Relaxed structures: Ta2Ni

In Ta2Ni, one Ta atom in 16 was replaced by Mg or In. All runs used one cell of 24 atoms, in which the atoms and the lattice relaxed.

Ta2Ni (I4/mcm), relaxed in HISS:
{"group": "I4/mcm", "cell": {"a": 6.167, "c": 4.843}, "sites": [["Ni", "4a", 0, 0, 0.25], ["Ta", "8h", 0.1594, 0.3406, 0]]}

Mg substituting for Ta in Ta2Ni (I4/mcm), 1 in 16, relaxed in r2SCAN:
{"group": "Imm2", "cell": {"a": 8.752, "b": 9.72, "c": 8.719}, "sites": [["Mg", "2a", 0, 0, 0.8381], ["Ni", "8e", 0.2496, 0.3759, 0.7485], ["Ni", "8e", 0.2496, 0.1256, 0.751], ["Ta", "2a", 0, 0, 0.1608], ["Ta", "2b", 0, 0.5, 0.1609], ["Ta", "2b", 0, 0.5, 0.8419], ["Ta", "4c", 0.158, 0.5, 0.4964], ["Ta", "4c", 0.1606, 0, 0.5008], ["Ta", "4d", 0, 0.2483, 0.3414], ["Ta", "4d", 0, 0.253, 0.6586], ["Ta", "8e", 0.1597, 0.2543, 0.0015]]}

Mg substituting for Ta in Ta2Ni (I4/mcm), 1 in 16, relaxed in PBEsol:
{"group": "Imm2", "cell": {"a": 8.703, "b": 9.654, "c": 8.695}, "sites": [["Mg", "2a", 0, 0, 0.8391], ["Ni", "8e", 0.2494, 0.3757, 0.7487], ["Ni", "8e", 0.2495, 0.1254, 0.7508], ["Ta", "2a", 0, 0, 0.1614], ["Ta", "2b", 0, 0.5, 0.16], ["Ta", "2b", 0, 0.5, 0.8416], ["Ta", "4c", 0.1578, 0.5, 0.497], ["Ta", "4c", 0.1603, 0, 0.5005], ["Ta", "4d", 0, 0.2489, 0.3412], ["Ta", "4d", 0, 0.2529, 0.6578], ["Ta", "8e", 0.1594, 0.2541, 0.0017]]}

Mg substituting for Ta in Ta2Ni (I4/mcm), 1 in 16, relaxed in r2SCAN+rVV10:
{"group": "Imm2", "cell": {"a": 8.723, "b": 9.693, "c": 8.697}, "sites": [["Mg", "2a", 0, 0, 0.8382], ["Ni", "8e", 0.2495, 0.3759, 0.7485], ["Ni", "8e", 0.2495, 0.1255, 0.751], ["Ta", "2a", 0, 0, 0.1604], ["Ta", "2b", 0, 0.5, 0.1609], ["Ta", "2b", 0, 0.5, 0.842], ["Ta", "4c", 0.1581, 0.5, 0.4965], ["Ta", "4c", 0.1606, 0, 0.5008], ["Ta", "4d", 0, 0.2483, 0.3413], ["Ta", "4d", 0, 0.2529, 0.6586], ["Ta", "8e", 0.1596, 0.2542, 0.0015]]}

Mg substituting for Ta in Ta2Ni (I4/mcm), 1 in 16, relaxed in HSE06:
{"group": "Imm2", "cell": {"a": 8.755, "b": 9.736, "c": 8.699}, "sites": [["Mg", "2a", 0, 0, 0.8369], ["Ni", "8e", 0.2492, 0.1259, 0.7513], ["Ni", "8e", 0.2498, 0.3763, 0.748], ["Ta", "2a", 0, 0, 0.16], ["Ta", "2b", 0, 0.5, 0.1617], ["Ta", "2b", 0, 0.5, 0.843], ["Ta", "4c", 0.1581, 0.5, 0.495], ["Ta", "4c", 0.161, 0, 0.501], ["Ta", "4d", 0, 0.2478, 0.3423], ["Ta", "4d", 0, 0.2539, 0.6592], ["Ta", "8e", 0.1598, 0.2554, 0.0015]]}

In substituting for Ta in Ta2Ni (I4/mcm), 1 in 16, relaxed in r2SCAN:
{"group": "Imm2", "cell": {"a": 8.776, "b": 9.728, "c": 8.732}, "sites": [["In", "2a", 0, 0, 0.8412], ["Ni", "8e", 0.2489, 0.3739, 0.2501], ["Ni", "8e", 0.2498, 0.124, 0.2483], ["Ta", "2a", 0, 0, 0.1672], ["Ta", "2b", 0, 0.5, 0.16], ["Ta", "2b", 0, 0.5, 0.8408], ["Ta", "4c", 0.1575, 0.5, 0.4971], ["Ta", "4c", 0.1605, 0, 0.5005], ["Ta", "4d", 0, 0.2498, 0.3411], ["Ta", "4d", 0, 0.2558, 0.6569], ["Ta", "8e", 0.1601, 0.255, 0.0015]]}

In substituting for Ta in Ta2Ni (I4/mcm), 1 in 16, relaxed in PBEsol:
{"group": "Imm2", "cell": {"a": 8.729, "b": 9.663, "c": 8.703}, "sites": [["In", "2a", 0, 0, 0.8418], ["Ni", "8e", 0.2492, 0.374, 0.2501], ["Ni", "8e", 0.2499, 0.3757, 0.7485], ["Ta", "2a", 0, 0, 0.1672], ["Ta", "2b", 0, 0.5, 0.1591], ["Ta", "2b", 0, 0.5, 0.8404], ["Ta", "4c", 0.1572, 0.5, 0.4977], ["Ta", "4c", 0.1602, 0, 0.5001], ["Ta", "4d", 0, 0.2503, 0.3408], ["Ta", "4d", 0, 0.2555, 0.6561], ["Ta", "8e", 0.1597, 0.2549, 0.0019]]}

In substituting for Ta in Ta2Ni (I4/mcm), 1 in 16, relaxed in r2SCAN+rVV10:
{"group": "Imm2", "cell": {"a": 8.746, "b": 9.701, "c": 8.708}, "sites": [["In", "2a", 0, 0, 0.8412], ["Ni", "8e", 0.249, 0.3739, 0.2501], ["Ni", "8e", 0.2499, 0.124, 0.2484], ["Ta", "2a", 0, 0, 0.1668], ["Ta", "2b", 0, 0.5, 0.1599], ["Ta", "2b", 0, 0.5, 0.8409], ["Ta", "4c", 0.1577, 0.5, 0.4971], ["Ta", "4c", 0.1605, 0, 0.5006], ["Ta", "4d", 0, 0.2498, 0.3412], ["Ta", "4d", 0, 0.2555, 0.6569], ["Ta", "8e", 0.16, 0.2548, 0.0015]]}

In substituting for Ta in Ta2Ni (I4/mcm), 1 in 16, relaxed in HSE06:
{"group": "Imm2", "cell": {"a": 8.776, "b": 9.74, "c": 8.717}, "sites": [["In", "2a", 0, 0, 0.8411], ["Ni", "8e", 0.2492, 0.3738, 0.2502], ["Ni", "8e", 0.2494, 0.1238, 0.2479], ["Ta", "2a", 0, 0, 0.1679], ["Ta", "2b", 0, 0.5, 0.1603], ["Ta", "2b", 0, 0.5, 0.8417], ["Ta", "4c", 0.1577, 0.5, 0.496], ["Ta", "4c", 0.1605, 0, 0.501], ["Ta", "4d", 0, 0.2499, 0.3422], ["Ta", "4d", 0, 0.2567, 0.6573], ["Ta", "8e", 0.1604, 0.2558, 0.001]]}

In substituting for Ta in Ta2Ni (I4/mcm), 1 in 16, relaxed in HISS:
{"group": "Imm2", "cell": {"a": 8.748, "b": 9.737, "c": 8.688}, "sites": [["In", "2a", 0, 0, 0.8412], ["Ni", "8e", 0.2491, 0.1238, 0.2477], ["Ni", "8e", 0.2495, 0.374, 0.2504], ["Ta", "2a", 0, 0, 0.1685], ["Ta", "2b", 0, 0.5, 0.1604], ["Ta", "2b", 0, 0.5, 0.8417], ["Ta", "4c", 0.1582, 0.5, 0.4954], ["Ta", "4c", 0.1606, 0, 0.5014], ["Ta", "4d", 0, 0.2498, 0.3424], ["Ta", "4d", 0, 0.2565, 0.658], ["Ta", "8e", 0.1609, 0.2561, 0.0004]]}
